Monoclinic MoTa2SnSe8 from first principles

This crystal was built from HfTa2SnSe8 (P2/m; itself made from SnSe2 by substitution) by replacing Hf by Mo.

The geometry is from r2SCAN+rVV10 (VASP, 450 eV cutoff) under symmetry constraints. Values from rev-vdW-DF2 (VASP) follow a separate relaxation.

Computing times, on virtual CPUs of a shared AMD EPYC server
Method | k-points | One run
r2SCAN+rVV10 (VASP) | 4×8×3 | 3.5 min on 4 CPUs
rev-vdW-DF2 (VASP) | 4×8×3 | 2.1 min on 4 CPUs
r2SCAN (VASP) | 4×8×3 | 8.6 min on 1 CPU
HSE06 (VASP) | 2×5×2 | 10 min on 16 CPUs
One run is the wall time to compute the 12-atom cell from scratch, at fixed geometry with those k-points, plus any analysis of its bands, orbitals and charges, which differs between methods.

A machine-learned potential finds that this structure, once disturbed, distorts and gains at least 8 meV per atom. The density of states is a broadened average over interpolated bands, and can be 20% or more from the value at the Fermi level itself.

The crystal is monoclinic (P2/m). Its primitive cell in POSCAR format:
MoTa2SnSe8
1.0
8.9923 0 0.2002
0 3.5601 0
0.0324 0 8.6435
Se Sn Mo Ta
8 1 1 2
Direct
0.5155 0.5 0.726
0.7089 0 0.0211
0.2911 0 0.9789
0.4845 0.5 0.274
0.0624 0.5 0.2117
0.2024 0 0.5622
0.7976 0 0.4378
0.9376 0.5 0.7883
0.5 0 0.5
0 0 0
0.788 0.5 0.2117
0.212 0.5 0.7883

Property | Method and value
Formation energy (eV/atom) | r2SCAN+rVV10 gives −0.718, rev-vdW-DF2 gives −0.620
Volume per atom (Å³) | r2SCAN+rVV10 gives 23.06, rev-vdW-DF2 gives 22.80
Density of states within 0.4 eV of E_F (states/eV per atom) | r2SCAN+rVV10 gives 0.26, rev-vdW-DF2 gives 0.31

It has no band gap in r2SCAN+rVV10, and the states at the Fermi level are mainly Se p and Mo d.